Computed properties of Ti2PdSi2 (P4/mbm)

This crystal was derived from Ti2IrSi2 (P4/mbm) by replacing Ir by Pd.

We optimised the atoms and lattice with plane-wave r2SCAN in our DFT code, keeping the symmetry. We then ran the hybrid HSE06 (our DFT code) on the result. For comparison we relaxed it with PBEsol (our DFT code) and the machine-learned potential PET-OMat-S.

Computing times, on virtual CPUs of a shared AMD EPYC server
Method | k-points | One run
r2SCAN (our DFT code) | 5×5×8 | 40 s on 1 CPU
PBEsol (our DFT code) | 5×5×8 | 20 s on 1 CPU
TPSS (Quantum ESPRESSO) | 5×5×8 | not given
MS-B86bl (VASP) | 5×5×8 | not given
HSE06 (our DFT code) | 5×5×8 | 59 s on 4 CPUs
PET-OMat-S | n/a | under 1 s on 1 CPU
One run is the wall time to compute the 10-atom cell from scratch, at fixed geometry with those k-points, plus any analysis of its bands, orbitals and charges, which differs between methods.

HSE06 tends to make a metal's bands too wide and its moments too large, so a GGA is often nearer to measurement. The density of states is a broadened average over interpolated bands, and can be 20% or more from the value at the Fermi level itself.

Property | Method and value
Formation energy (eV/atom) | r2SCAN gives −0.816, PBEsol gives −0.870, PET-OMat-S gives −0.797
Volume per atom (Å³) | r2SCAN gives 14.71, PBEsol gives 14.48, PET-OMat-S gives 14.89
Bulk modulus (GPa) | PBEsol gives 170, PET-OMat-S gives 152
Density of states at E_F (states/eV per atom) | r2SCAN gives 0.48, HSE06 gives 0.33, PBEsol gives 0.52
Shear modulus (GPa) | PBEsol gives 104, PET-OMat-S gives 94
Debye temperature from elasticity (K) | PBEsol gives 567, PET-OMat-S gives 542
Highest phonon at Γ (cm⁻¹) | PBEsol gives 477, PET-OMat-S gives 471

It has no band gap in r2SCAN, and the states at the Fermi level are mainly Ti d. It has none in HSE06 either.

At 0 K, r2SCAN finds no imaginary vibration in a supercell of 120 atoms.

data_Ti2PdSi2
_symmetry_space_group_name_H-M 'P4/mbm'
_symmetry_Int_Tables_number 127
_cell_length_a 6.239
_cell_length_b 6.239
_cell_length_c 3.78
_cell_angle_alpha 90
_cell_angle_beta 90
_cell_angle_gamma 90
loop_
_atom_site_label
_atom_site_fract_x
_atom_site_fract_y
_atom_site_fract_z
Si1 0.1316 0.3684 0.5
Ti1 0.3311 0.1689 0
Pd1 0 0 0.5